Relaxed structures from a DFT study of Ni on Ge's site in GeSe (Pnma)

They can include metastable forms and reference structures, such as a clean host or a free molecule. Learned potentials proposed many of the starting structures, and made any amorphous part.

A periodic cell (Ge47NiSe48, charge -3, net moment 1 μB), relaxed in r2SCAN+rVV10:
96
Lattice="-10.9665 0 9.0978 10.9665 0 9.0978 0 11.3908 9.0978" pbc="T T T"
Ni 0.054 0.941 1.158
Se -1.749 0.94 2.577
Ge -1.363 2.911 4.154
Se 3.835 0.937 4.42
Ge 1.369 0.938 5.013
Ge 1.367 4.745 5.007
Ge -4.145 0.936 6.35
Se 1.646 2.844 6.724
Se 1.643 6.635 6.756
Se -1.637 0.933 6.917
Se -1.646 4.714 6.882
Ge 4.144 2.854 7.283
Ge -1.318 6.715 8.461
Ge -1.366 2.852 8.599
Se 3.896 0.941 8.99
Se 3.888 4.723 9.014
Se -7.162 0.937 9.065
Se 7.41 2.757 9.119
Se -3.819 6.698 9.127
Se -3.854 2.862 9.162
Ge 1.388 0.939 9.589
Ge 1.382 4.738 9.605
Ge 1.295 8.582 9.65
Ge 6.747 0.938 10.703
Ge 6.916 4.622 10.789
Ge -4.101 4.808 10.844
Ge -4.044 8.651 10.779
Ge -4.173 0.942 10.853
Se -9.51 2.802 11.308
Se 1.652 2.824 11.287
Se 1.618 6.615 11.311
Se 1.454 10.462 11.309
Se -1.643 0.942 11.423
Se -1.618 4.763 11.432
Se -1.609 8.553 11.466
Ge -7.027 2.8 11.751
Ge 3.934 10.46 11.757
Ge 4.158 2.84 11.891
Ge -6.856 6.641 11.866
Ge 4.118 6.622 11.871
Ge -1.37 2.85 13.137
Ge -1.388 6.62 13.201
Ge -1.361 10.364 13.248
Se -7.118 4.721 13.53
Se 3.847 8.535 13.538
Se 3.883 0.941 13.579
Se 3.854 4.728 13.588
Se 7.059 6.588 13.647
Se -3.906 6.687 13.633
Se -7.116 8.539 13.576
Se -3.859 2.849 13.673
Se -3.875 10.435 13.744
Se 7.089 2.833 13.75
Ge 1.366 8.516 14.117
Ge 1.373 0.939 14.199
Ge 1.343 4.693 14.198
Ge -3.995 0.947 15.427
Ge 6.803 4.744 15.414
Ge -4.037 4.771 15.373
Ge -4.172 8.523 15.404
Ge 6.934 8.506 15.384
Se -1.486 0.946 15.801
Se -1.589 4.801 15.812
Se 9.387 8.473 15.811
Se 1.637 10.427 15.825
Se 1.71 2.821 15.886
Se 1.646 6.627 15.861
Se -1.654 8.551 15.979
Ge 4.133 10.412 16.386
Ge 4.135 6.592 16.462
Ge -6.833 6.677 16.453
Ge 4.234 2.766 16.55
Ge -6.731 10.501 16.55
Ge -1.33 6.555 17.562
Ge -1.375 10.411 17.7
Ge -0.869 2.452 17.827
Ge 10.105 10.829 17.815
Se 3.884 8.54 18.123
Se 3.85 4.715 18.188
Se -3.825 6.577 18.237
Se -7.123 8.549 18.181
Se 7.416 10.52 18.21
Se -3.862 10.408 18.268
Ge 1.299 4.68 18.744
Ge 1.369 8.528 18.697
Ge -4.101 8.466 19.957
Se 1.614 6.656 20.406
Se 1.646 10.443 20.384
Se -1.617 8.507 20.542
Se -1.612 4.719 20.572
Ge 4.151 10.432 20.984
Ge -1.372 10.43 22.24
Ge -1.389 6.654 22.311
Se -3.859 10.431 22.779
Ge 1.342 8.573 23.293
Se 1.709 10.448 24.978

A periodic cell (Ge47NiSe48, charge -1, net moment 1 μB), relaxed in r2SCAN+rVV10:
96
Lattice="-10.9665 0 9.0978 10.9665 0 9.0978 0 11.3908 9.0978" pbc="T T T"
Se -1.629 0.922 2.335
Ge -1.337 2.843 4.001
Se 3.842 1.008 4.436
Ge 1.366 1.002 5.004
Ge 1.345 4.803 5.054
Ge -4.152 0.96 6.286
Se 1.612 2.892 6.75
Se 1.607 6.685 6.779
Se -1.651 0.958 6.871
Se -1.643 4.747 6.878
Ge 4.095 2.901 7.309
Ge -1.386 2.849 8.568
Ge -1.353 6.65 8.577
Se 3.864 0.984 9.003
Se 3.858 4.78 9.041
Se -7.576 1.076 9.081
Se -3.861 6.653 9.13
Se -3.899 2.845 9.152
Se 7.278 2.818 9.168
Ge 1.376 0.976 9.595
Ge 1.363 4.773 9.629
Ge 1.297 8.631 9.772
Ge 6.858 4.73 10.821
Ge -4.174 4.763 10.841
Ge -4.155 8.545 10.828
Ge -4.164 0.948 10.864
Ge 6.864 0.943 10.861
Se -9.507 2.924 11.301
Se 1.618 2.857 11.307
Se -1.651 0.952 11.399
Se -1.659 4.75 11.407
Se 1.62 6.618 11.367
Se -1.656 8.538 11.433
Se 1.536 10.448 11.439
Ge -7.021 2.881 11.774
Ge 3.982 10.472 11.824
Ge 4.114 2.864 11.896
Ge 4.122 6.643 11.924
Ge -6.864 6.701 11.915
Ge -1.366 2.849 13.101
Ge -1.355 6.638 13.116
Ge -1.35 10.434 13.139
Se 3.859 0.956 13.588
Se 3.819 4.733 13.615
Se -7.14 4.775 13.566
Se -7.106 8.595 13.63
Se 3.905 8.556 13.603
Se -3.863 2.857 13.677
Se 7.108 2.858 13.684
Se -3.844 6.618 13.747
Se 7.117 6.65 13.683
Se -3.865 10.432 13.707
Ge 1.397 8.626 14.008
Ge 1.361 0.926 14.144
Ge 1.301 4.822 14.18
Ge -4.159 0.948 15.358
Ge -4.075 4.705 15.435
Ge 6.826 4.752 15.382
Ge -4.139 8.537 15.427
Ge 6.834 8.547 15.382
Se 1.743 2.836 15.825
Se 1.611 6.699 15.838
Se 1.614 10.482 15.783
Se -1.64 0.911 15.917
Se -1.54 4.697 16
Se -1.64 8.538 15.986
Se 9.334 8.546 15.967
Ge 4.091 6.675 16.391
Ge 4.096 10.48 16.379
Ge -6.879 6.734 16.475
Ge 4.262 2.825 16.586
Ge -6.958 10.59 16.56
Ge -1.189 2.739 17.59
Ge -1.321 6.642 17.695
Ge -1.395 10.447 17.673
Ge 9.638 10.426 17.672
Ni 1.206 2.355 18.087
Se 3.841 8.589 18.088
Se 3.896 4.824 18.162
Se -3.847 6.632 18.216
Se -7.171 8.609 18.199
Se 7.126 10.444 18.244
Se -3.911 10.46 18.234
Ge 1.386 4.778 18.677
Ge 1.357 8.584 18.717
Ge -4.172 8.534 19.914
Se 1.628 6.745 20.433
Se 1.64 10.485 20.404
Se -1.628 4.752 20.495
Se -1.658 8.548 20.483
Ge 4.142 10.457 20.996
Ge -1.343 6.652 22.187
Ge -1.359 10.439 22.185
Se -3.856 10.441 22.765
Ge 1.352 8.562 23.251
Se 1.566 10.453 24.954

A periodic cell (Ge23NiSe24, net moment 2 μB), relaxed in r2SCAN+rVV10 with forces of up to 0.16 eV/Å left:
48
Lattice="0 -3.7969 -9.0978 0 -11.3908 0 -10.9665 0 -4.5489" pbc="T T T"
Ge -9.713 -10.4 -13.092
Ge -9.746 -6.586 -13.078
Ni -10.125 -14.191 -12.617
Se -9.417 -12.236 -11.367
Se -9.316 -8.489 -11.441
Se -9.411 -4.757 -11.352
Ge -6.886 -4.646 -10.976
Ge -6.915 -12.281 -10.935
Ge -6.802 -8.464 -10.901
Ge -1.281 -8.558 -9.605
Se -7.102 -10.374 -9.218
Se -7.051 -6.569 -9.213
Se -7.107 -2.79 -9.236
Se -3.705 -12.38 -9.066
Se -3.768 -8.573 -9.061
Se -3.633 -4.788 -9.085
Ge -9.587 -10.372 -8.737
Ge -9.534 -6.576 -8.734
Ge -9.571 -2.826 -8.708
Ge -4.134 -10.492 -7.381
Ge -4.119 -6.668 -7.408
Ge -3.976 -2.911 -7.425
Se -9.345 -12.311 -7.06
Se -9.354 -8.473 -7.026
Se -9.278 -4.699 -7.007
Se -1.656 -10.431 -6.755
Se -1.657 -6.681 -6.751
Se -1.463 -2.853 -6.791
Ge -6.866 -4.672 -6.282
Ge -7.007 -12.158 -6.164
Ge -7.004 -8.584 -6.174
Ge -1.24 -12.297 -5.086
Ge -1.206 -4.804 -5.087
Ge -1.363 -8.555 -5.041
Se -3.756 -12.409 -4.572
Se -7.849 -10.388 -4.563
Se -7.251 -6.581 -4.608
Se -7.286 -2.779 -4.612
Se -3.856 -8.574 -4.525
Se -3.722 -4.767 -4.513
Ge -4.13 -10.52 -2.869
Ge -4.142 -6.676 -2.841
Ge -4.065 -2.88 -2.84
Se -1.643 -10.448 -2.307
Se -1.651 -6.665 -2.193
Se -1.573 -2.856 -2.21
Ge -1.246 -8.589 -0.603
Ge -1.155 -0.918 -0.632

A periodic cell (Ge23NiSe24, net moment 2 μB), relaxed in r2SCAN+rVV10 with forces of up to 0.16 eV/Å left:
48
Lattice="0 -3.7969 -9.0978 0 -11.3908 0 -10.9665 0 -4.5489" pbc="T T T"
Ge -9.71 -10.474 -13.041
Ge -9.736 -6.645 -13.028
Ni -10.213 -14.262 -12.601
Se -9.337 -8.559 -11.395
Se -9.45 -12.323 -11.334
Se -9.425 -4.805 -11.326
Ge -6.906 -4.699 -10.954
Ge -6.943 -12.347 -10.937
Ge -6.822 -8.53 -10.879
Ge -1.256 -8.59 -9.545
Se -7.103 -10.448 -9.205
Se -7.049 -6.624 -9.198
Se -7.126 -2.842 -9.223
Se -3.66 -12.431 -9.016
Se -3.746 -8.615 -9.003
Se -3.59 -4.816 -9.032
Ge -9.575 -10.446 -8.688
Ge -9.527 -6.638 -8.703
Ge -9.572 -2.902 -8.668
Ge -4.115 -6.7 -7.363
Ge -4.005 -2.951 -7.382
Ge -4.138 -10.537 -7.348
Se -9.349 -12.384 -7.021
Se -9.353 -8.533 -6.985
Se -9.277 -4.775 -6.959
Se -1.674 -10.473 -6.691
Se -1.663 -6.717 -6.693
Se -1.511 -2.891 -6.714
Ge -6.863 -4.736 -6.24
Ge -7.014 -12.199 -6.122
Ge -7.004 -8.666 -6.132
Ge -1.27 -12.34 -5.017
Ge -1.377 -8.595 -4.977
Ge -1.235 -4.843 -5.02
Se -7.262 -6.65 -4.579
Se -7.293 -2.828 -4.586
Se -3.774 -12.452 -4.491
Se -7.886 -10.451 -4.524
Se -3.864 -8.611 -4.454
Se -3.718 -4.805 -4.408
Ge -4.142 -10.558 -2.8
Ge -4.121 -6.722 -2.746
Ge -4.052 -2.909 -2.738
Se -1.638 -10.485 -2.28
Se -1.539 -2.881 -2.151
Se -1.617 -6.708 -2.135
Ge -1.203 -8.652 -0.561
Ge -1.117 -0.922 -0.586

A periodic cell (Ge47NiSe48, net moment 2 μB), relaxed in r2SCAN+rVV10 with forces of up to 0.10 eV/Å left:
96
Lattice="-10.9665 0 9.0978 10.9665 0 9.0978 0 11.3908 9.0978" pbc="T T T"
Se -1.458 0.947 2.241
Ge -1.326 2.891 3.979
Se 3.802 0.948 4.489
Ge 1.305 0.949 5.078
Ge 1.316 4.767 5.07
Ge -4.167 0.948 6.217
Se -1.671 0.95 6.837
Se 1.574 2.855 6.769
Se -1.668 4.739 6.834
Se 1.569 6.676 6.771
Ge 4.078 2.86 7.309
Ge -1.438 2.842 8.548
Ge -1.407 6.639 8.536
Se 3.86 0.949 9.016
Se 3.837 4.763 9.019
Se -7.719 0.949 9.147
Se -3.954 2.836 9.105
Se 7.141 2.84 9.084
Se -3.918 6.643 9.081
Ge 1.359 0.947 9.569
Ge 1.332 4.744 9.587
Ge 1.285 8.547 9.642
Ni -9.988 0.951 10.213
Ge -4.169 0.948 10.83
Ge 6.942 0.952 10.778
Ge 6.797 4.734 10.779
Ge -4.191 4.751 10.797
Ge -4.168 8.549 10.788
Se 1.595 2.845 11.285
Se 1.575 6.625 11.309
Se -1.664 0.949 11.363
Se -9.468 2.917 11.439
Se -1.674 4.744 11.353
Se -1.661 8.528 11.356
Se 1.498 10.368 11.431
Ge -6.953 2.843 11.867
Ge 4.094 2.841 11.87
Ge -6.896 6.649 11.886
Ge 4.079 6.644 11.898
Ge 4.012 10.437 11.873
Ge -1.406 2.853 13.061
Ge -1.385 6.632 13.06
Ge -1.32 10.39 13.076
Se 3.825 0.942 13.568
Se 7.109 2.832 13.602
Se -3.917 2.858 13.618
Se 3.822 4.725 13.585
Se -7.146 4.764 13.602
Se 3.812 8.526 13.612
Se -7.146 8.559 13.58
Se -3.853 10.455 13.598
Se -3.894 6.643 13.652
Se 7.069 6.643 13.65
Ge 1.313 0.938 14.097
Ge 1.311 4.741 14.11
Ge 1.3 8.515 14.181
Ge -4.211 0.95 15.304
Ge -4.166 4.739 15.35
Ge 6.806 4.725 15.327
Ge 6.801 8.545 15.349
Ge -4.168 8.564 15.321
Se 1.516 2.843 15.796
Se -1.696 0.942 15.859
Se -1.648 4.744 15.906
Se 1.565 6.604 15.87
Se -1.676 8.546 15.937
Se 9.316 8.54 15.912
Se 1.567 10.435 15.875
Ge 4.061 6.592 16.428
Ge -6.902 6.691 16.43
Ge 4.072 10.426 16.404
Ge 3.946 2.722 16.565
Ge -7.017 10.561 16.569
Ge -1.33 2.824 17.552
Ge -1.402 6.644 17.632
Ge -1.437 10.446 17.646
Ge 9.607 10.454 17.567
Se 3.83 8.522 18.111
Se 3.779 4.712 18.166
Se -3.913 6.638 18.172
Se -7.183 8.571 18.169
Se 7.116 10.446 18.184
Se -3.951 10.452 18.2
Ge 1.282 4.729 18.74
Ge 1.326 8.538 18.681
Ge -4.194 8.535 19.887
Se 1.566 6.656 20.402
Se -1.68 8.544 20.446
Se 1.59 10.439 20.376
Se -1.664 4.762 20.459
Ge 4.087 10.439 20.961
Ge -1.385 6.66 22.158
Ge -1.404 10.436 22.154
Se -3.916 10.429 22.717
Ge 1.307 8.539 23.218
Se 1.521 10.433 24.907

A periodic cell (Ge23NiSe24, net moment 2 μB), relaxed in r2SCAN+rVV10 with forces of up to 0.13 eV/Å left:
48
Lattice="0 -3.7969 -9.0978 0 -11.3908 0 -10.9665 0 -4.5489" pbc="T T T"
Ge -9.696 -6.622 -13.11
Ni -9.36 -14.213 -12.866
Se -9.311 -12.318 -11.467
Se -9.293 -8.524 -11.454
Se -9.376 -4.712 -11.455
Ge -6.804 -8.492 -10.852
Ge -6.867 -4.701 -10.864
Ge -6.836 -12.279 -10.837
Ge -1.324 -12.372 -9.621
Ge -1.324 -8.557 -9.59
Ge -1.314 -4.754 -9.62
Se -7.095 -6.595 -9.17
Se -7.16 -2.81 -9.173
Se -7.136 -10.384 -9.145
Se -3.805 -8.592 -9.05
Se -3.789 -12.381 -9.027
Se -3.783 -4.794 -9.046
Ge -9.613 -10.412 -8.63
Ge -9.579 -6.629 -8.638
Ge -9.63 -2.811 -8.615
Ge -4.151 -10.491 -7.361
Ge -4.162 -6.702 -7.383
Ge -4.134 -2.907 -7.355
Se -9.31 -4.729 -6.951
Se -9.3 -12.296 -6.921
Se -9.333 -8.532 -6.91
Se -1.663 -2.86 -6.752
Se -1.682 -10.463 -6.729
Se -1.691 -6.662 -6.734
Ge -6.844 -12.301 -6.311
Ge -6.846 -8.485 -6.294
Ge -6.855 -4.687 -6.288
Ge -1.343 -12.361 -5.059
Ge -1.321 -4.756 -5.073
Ge -1.356 -8.555 -5.049
Se -7.197 -10.405 -4.682
Se -7.186 -6.602 -4.613
Se -7.224 -2.789 -4.618
Se -3.82 -12.385 -4.498
Se -3.827 -8.584 -4.487
Se -3.794 -4.797 -4.477
Ge -9.654 -6.631 -4.031
Ge -4.166 -10.496 -2.807
Ge -4.144 -6.701 -2.796
Ge -4.128 -2.9 -2.809
Se -1.682 -10.469 -2.216
Se -1.667 -6.664 -2.175
Se -1.648 -2.867 -2.182

A periodic cell (Ge47NiSe48, net moment 2 μB), relaxed in r2SCAN+rVV10:
96
Lattice="-10.9665 0 9.0978 10.9665 0 9.0978 0 11.3908 9.0978" pbc="T T T"
Se -1.627 0.942 2.305
Ge -1.364 2.838 4.009
Se 3.844 0.967 4.487
Ge 1.348 0.962 5.06
Ge 1.341 4.763 5.072
Ge -4.138 0.939 6.287
Se 1.61 2.858 6.771
Se 1.605 6.658 6.781
Se -1.637 0.945 6.862
Se -1.636 4.742 6.86
Ge 4.11 2.867 7.343
Ge -1.374 2.844 8.565
Ge -1.37 6.638 8.567
Se -7.118 0.963 9.009
Se 3.849 0.963 9.043
Se 3.845 4.763 9.048
Se -3.874 2.84 9.139
Se 7.111 2.839 9.142
Se -3.873 6.636 9.135
Ge 1.35 0.961 9.615
Ge 1.342 4.761 9.621
Ge 1.338 8.569 9.607
Ni -9.279 0.972 9.887
Ge -4.14 0.941 10.848
Ge -4.146 4.737 10.842
Ge 6.829 4.737 10.84
Ge -4.138 8.53 10.841
Ge 6.839 0.94 10.852
Se -9.384 2.847 11.29
Se 1.613 2.859 11.321
Se 1.606 6.665 11.32
Se 1.583 10.48 11.283
Se -1.634 0.944 11.409
Se -1.64 4.741 11.409
Se -1.635 8.537 11.408
Ge -6.889 2.881 11.888
Ge 4.113 2.866 11.902
Ge -6.866 6.668 11.902
Ge 4.102 6.657 11.902
Ge 4.079 10.451 11.882
Ge -1.371 2.842 13.112
Ge -1.368 6.639 13.111
Ge -1.364 10.436 13.11
Se 3.843 0.963 13.603
Se -7.127 4.767 13.607
Se 3.828 4.754 13.611
Se -7.14 8.562 13.61
Se 3.841 8.558 13.601
Se -3.873 2.841 13.682
Se 7.098 2.841 13.683
Se -3.869 6.633 13.692
Se 7.097 6.638 13.681
Se -3.868 10.433 13.683
Ge 1.345 0.959 14.183
Ge 1.324 4.742 14.191
Ge 1.341 8.554 14.169
Ge -4.155 0.937 15.379
Ge -4.134 4.73 15.393
Ge 6.828 4.737 15.386
Ge -4.143 8.534 15.388
Ge 6.829 8.535 15.386
Se 1.612 2.836 15.905
Se 1.603 6.655 15.875
Se 1.608 10.457 15.869
Se -1.655 0.94 15.952
Se -1.629 4.735 15.965
Se -1.641 8.538 15.963
Se 9.333 8.542 15.962
Ge 4.119 2.864 16.441
Ge -6.856 6.666 16.444
Ge 4.109 6.656 16.439
Ge -6.847 10.456 16.437
Ge 4.11 10.457 16.435
Ge -1.361 2.837 17.661
Ge -1.367 6.642 17.668
Ge -1.373 10.438 17.667
Ge 9.592 10.435 17.667
Se 3.847 4.755 18.145
Se -7.12 8.568 18.149
Se 3.846 8.557 18.141
Se -3.871 6.636 18.23
Se -3.875 10.437 18.234
Se 7.098 10.432 18.241
Ge 1.341 4.751 18.703
Ge 1.345 8.555 18.717
Ge -4.147 8.534 19.932
Se 1.604 6.653 20.415
Se 1.615 10.454 20.419
Se -1.635 4.743 20.506
Se -1.642 8.538 20.502
Ge 4.113 10.455 20.999
Ge -1.367 6.643 22.207
Ge -1.371 10.436 22.208
Se -3.874 10.432 22.776
Ge 1.323 8.569 23.292
Se 1.614 10.475 25.006

A periodic cell (Ge23NiSe24, charge -2), relaxed in r2SCAN+rVV10 with forces of up to 0.11 eV/Å left:
48
Lattice="0 -3.7969 -9.0978 0 -11.3908 0 -10.9665 0 -4.5489" pbc="T T T"
Ge -9.691 -6.594 -13.051
Ni -8.323 -14.266 -12.211
Se -9.469 -12.316 -11.451
Se -9.24 -8.537 -11.443
Se -9.508 -4.736 -11.358
Ge -7.003 -12.432 -11.055
Ge -6.936 -4.523 -11.119
Ge -6.77 -8.492 -10.742
Ge -1.378 -12.398 -9.601
Ge -1.323 -8.572 -9.61
Ge -1.374 -4.759 -9.591
Se -7.122 -2.815 -9.195
Se -7.136 -10.404 -9.115
Se -7.074 -6.567 -9.144
Se -3.844 -12.407 -9.022
Se -3.805 -8.606 -9.036
Se -3.845 -4.823 -9.036
Ge -9.579 -10.434 -8.622
Ge -9.514 -6.669 -8.641
Ge -9.56 -2.824 -8.618
Ge -4.195 -10.514 -7.357
Ge -4.233 -6.737 -7.363
Ge -4.208 -2.931 -7.342
Se -9.287 -12.314 -6.9
Se -9.359 -8.565 -6.854
Se -9.312 -4.739 -6.95
Se -1.703 -6.695 -6.756
Se -1.696 -2.888 -6.785
Se -1.702 -10.475 -6.734
Ge -6.818 -12.371 -6.369
Ge -6.866 -8.484 -6.432
Ge -6.879 -4.709 -6.257
Ge -1.308 -12.398 -5.092
Ge -1.31 -8.575 -5.056
Ge -1.252 -4.769 -5.132
Se -6.837 -10.417 -4.785
Se -7.173 -6.648 -4.636
Se -7.228 -2.791 -4.6
Se -3.787 -12.458 -4.544
Se -3.781 -8.574 -4.514
Se -3.771 -4.815 -4.485
Ge -9.62 -6.67 -4.015
Ge -4.311 -10.544 -2.949
Ge -4.187 -6.704 -2.817
Ge -4.186 -2.938 -2.819
Se -1.794 -10.492 -2.187
Se -1.706 -6.691 -2.174
Se -1.7 -2.87 -2.173

A periodic cell (Ge47NiSe48, charge -2), relaxed in r2SCAN+rVV10:
96
Lattice="-10.9665 0 9.0978 10.9665 0 9.0978 0 11.3908 9.0978" pbc="T T T"
Se -1.634 0.944 2.272
Ge -1.306 2.832 3.971
Se 3.915 0.957 4.527
Ge 1.437 0.959 5.015
Ge 1.43 4.776 5.034
Ge -4.1 0.944 6.276
Se 1.633 2.861 6.746
Se 1.611 6.673 6.807
Se -1.598 0.942 6.852
Se -1.61 4.75 6.85
Ge 4.119 2.857 7.304
Ge -1.292 2.848 8.542
Ge -1.333 6.646 8.556
Se -6.82 0.952 8.946
Se 3.871 0.946 9.006
Se 3.87 4.75 9.027
Se 7.119 2.848 9.14
Se -3.789 2.864 9.089
Se -3.844 6.634 9.13
Ge 1.383 0.948 9.597
Ge 1.386 4.758 9.626
Ge 1.358 8.609 9.664
Ni -8.399 0.928 10.527
Ge -4.19 0.944 10.732
Ge 6.84 0.946 10.845
Ge -4.128 4.73 10.823
Ge 6.827 4.75 10.834
Ge -4.139 8.528 10.831
Se 1.64 2.837 11.311
Se 1.64 6.641 11.325
Se -1.649 0.939 11.393
Se -9.502 2.847 11.374
Se -1.62 4.731 11.403
Se -1.635 8.528 11.402
Se 1.46 10.429 11.4
Ge -7.014 2.68 11.693
Ge 4.134 2.846 11.907
Ge -6.843 6.622 11.95
Ge 4.129 6.673 11.963
Ge -1.346 2.822 13.094
Ge -1.327 6.63 13.099
Ge -1.305 10.448 13.071
Se 3.866 0.945 13.604
Se 3.847 4.714 13.613
Se -7.074 4.778 13.644
Se -7.122 8.563 13.611
Se -3.842 2.838 13.671
Se 7.132 2.843 13.677
Se -3.835 6.638 13.67
Se 7.132 6.644 13.678
Se 3.903 8.512 13.654
Se -3.835 10.436 13.674
Ge 1.442 8.516 14.121
Ge 1.368 0.947 14.208
Ge 1.347 4.7 14.226
Ge -4.12 0.941 15.367
Ge -4.135 4.735 15.362
Ge 6.848 4.734 15.377
Ge -4.12 8.544 15.373
Ge 6.828 8.546 15.367
Se 1.629 10.438 15.832
Se 1.648 2.805 15.928
Se 1.602 6.612 15.901
Se -1.611 8.526 15.942
Se -1.621 0.947 15.971
Se -1.63 4.727 15.959
Se 9.337 8.549 15.962
Ge 4.166 2.886 16.414
Ge 4.092 6.629 16.403
Ge -6.868 6.667 16.433
Ge -6.798 10.409 16.416
Ge 4.11 10.431 16.392
Ge -1.292 10.424 17.638
Ge -1.336 2.847 17.68
Ge -1.336 6.632 17.651
Ge 9.629 10.433 17.679
Se 3.866 8.533 18.11
Se 3.873 4.723 18.162
Se -3.846 6.641 18.227
Se -7.096 8.575 18.175
Se -3.789 10.417 18.19
Se 7.119 10.434 18.242
Ge 1.365 4.677 18.744
Ge 1.381 8.526 18.712
Ge -4.139 8.547 19.918
Se 1.639 6.646 20.407
Se 1.636 10.444 20.402
Se -1.635 4.753 20.499
Se -1.628 8.545 20.505
Ge -7.004 10.655 20.758
Ge 4.127 10.435 21.003
Ge -1.331 6.647 22.199
Ge -1.347 10.45 22.196
Se -3.844 10.437 22.767
Ge 1.342 8.586 23.328
Se 1.65 10.48 25.029

A periodic cell (Ge47NiSe48, charge -2), relaxed in r2SCAN+rVV10:
96
Lattice="-10.9665 0 9.0978 10.9665 0 9.0978 0 11.3908 9.0978" pbc="T T T"
Ni -0.003 1.006 3.358
Ge -1.099 2.938 4.149
Se 3.886 0.947 4.492
Ge 1.379 4.775 4.97
Ge 1.484 0.959 5.115
Ge -4.108 0.947 6.228
Se 1.61 2.869 6.712
Se 1.621 6.669 6.769
Se -1.624 0.941 6.928
Se -1.618 4.726 6.871
Ge 4.131 2.861 7.318
Ge -1.35 6.645 8.541
Ge -1.362 2.85 8.599
Se 3.857 0.943 9.002
Se 3.838 4.746 9.022
Se -7.099 0.947 9.101
Se -3.859 2.865 9.119
Se 7.078 2.878 9.082
Se -3.858 6.629 9.127
Ge 1.358 0.945 9.621
Ge 1.345 4.738 9.638
Ge 1.312 8.623 9.728
Ge -4.254 0.945 10.764
Ge 6.88 0.941 10.804
Se 9.384 0.889 10.848
Ge -4.137 4.747 10.836
Ge 6.879 4.733 10.838
Ge -4.099 8.546 10.813
Se 1.641 2.825 11.319
Se 1.628 6.599 11.345
Se -1.681 0.944 11.403
Se -9.398 2.818 11.402
Se -1.628 4.726 11.405
Se -1.592 8.546 11.379
Se 1.57 10.466 11.41
Ge 4.147 2.829 11.904
Ge -6.955 2.865 11.858
Ge 4.131 6.602 11.903
Ge -6.836 6.684 11.91
Ge 4.014 10.419 11.855
Ge -1.347 2.826 13.102
Ge -1.342 6.647 13.077
Ge -1.115 10.403 13.173
Se 3.892 0.946 13.607
Se 7.276 2.775 13.612
Se 3.885 4.702 13.608
Se -7.077 4.786 13.609
Se 7.115 6.603 13.627
Se -3.843 6.67 13.636
Se 3.887 8.496 13.604
Se -7.079 8.582 13.614
Se -3.701 10.502 13.616
Se -3.836 2.841 13.713
Ge 1.373 8.507 14.058
Ge 1.377 0.948 14.249
Ge 1.37 4.672 14.222
Ge 6.853 4.673 15.296
Ge -4.098 8.603 15.304
Ge -4.051 0.949 15.44
Ge -4.088 4.778 15.381
Ge 6.87 8.501 15.369
Se 1.601 10.427 15.791
Se 1.679 2.818 15.94
Se -1.618 4.777 15.933
Se 1.618 6.613 15.864
Se 9.338 8.488 15.909
Se -1.569 0.949 16.018
Se -1.611 8.555 15.968
Ge 4.123 10.426 16.406
Ge 4.092 6.579 16.461
Ge -6.869 6.705 16.47
Ge 4.21 2.773 16.56
Ge -6.753 10.513 16.562
Ge -1.341 6.639 17.642
Ge -1.347 2.859 17.749
Ge -1.358 10.43 17.7
Ge 9.632 10.414 17.728
Se 3.833 8.537 18.111
Se 3.841 4.723 18.216
Se -3.844 6.649 18.247
Se -7.122 8.564 18.219
Se -3.856 10.415 18.217
Se 7.079 10.4 18.159
Ge 1.345 8.544 18.739
Ge 1.311 4.665 18.825
Ge -4.13 8.539 19.942
Se 1.631 6.684 20.445
Se 1.648 10.458 20.418
Se -1.58 4.722 20.496
Se -1.623 8.553 20.51
Ge 4.157 10.453 21.005
Ge -1.347 6.641 22.187
Ge -1.35 10.456 22.206
Se -3.842 10.451 22.812
Ge 1.373 8.609 23.319
Se 1.682 10.466 25.032

A periodic cell (Ge23NiSe24, charge -2), relaxed in r2SCAN+rVV10:
48
Lattice="0 -3.7969 -9.0978 0 -11.3908 0 -10.9665 0 -4.5489" pbc="T T T"
Ge -9.663 -6.598 -12.889
Se -9.491 -12.238 -11.517
Se -9.247 -8.473 -11.27
Se -9.366 -4.71 -11.292
Ge -7.026 -12.278 -11.016
Ge -6.913 -4.657 -10.911
Ge -6.795 -8.462 -10.753
Ge -1.28 -8.601 -9.553
Se -7.171 -2.729 -9.261
Se -7.142 -10.45 -9.173
Se -7.006 -6.559 -9.056
Se -3.759 -12.439 -9.015
Se -3.806 -8.628 -9.02
Se -3.748 -4.821 -9.031
Ge -9.517 -6.489 -8.9
Ge -9.622 -2.791 -8.673
Ge -9.599 -10.448 -8.632
Ge -4.206 -10.569 -7.372
Ge -4.162 -6.722 -7.362
Ge -4.193 -2.913 -7.378
Se -9.259 -8.502 -6.991
Se -9.285 -4.675 -7.028
Se -9.349 -12.343 -6.949
Se -1.716 -10.491 -6.738
Se -1.685 -6.704 -6.698
Se -1.714 -2.916 -6.724
Ge -6.859 -4.618 -6.288
Ge -6.949 -12.199 -6.161
Ge -6.849 -8.588 -6.152
Ge -1.322 -12.399 -5.084
Ge -1.365 -8.615 -5.029
Ge -1.334 -4.785 -5.027
Ni -9.726 -8.903 -4.75
Se -7.717 -10.406 -4.568
Se -7.188 -6.518 -4.636
Se -7.234 -2.784 -4.553
Se -3.826 -12.426 -4.482
Se -3.838 -8.614 -4.437
Se -3.793 -4.847 -4.405
Ge -9.693 -6.607 -4.142
Ge -4.141 -10.541 -2.772
Ge -4.142 -2.927 -2.768
Ge -4.07 -6.756 -2.69
Se -1.643 -10.525 -2.241
Se -1.644 -2.904 -2.163
Se -1.56 -6.726 -2.132
Ge -1.06 -8.703 -0.498
Ge -1.247 -0.985 -0.524
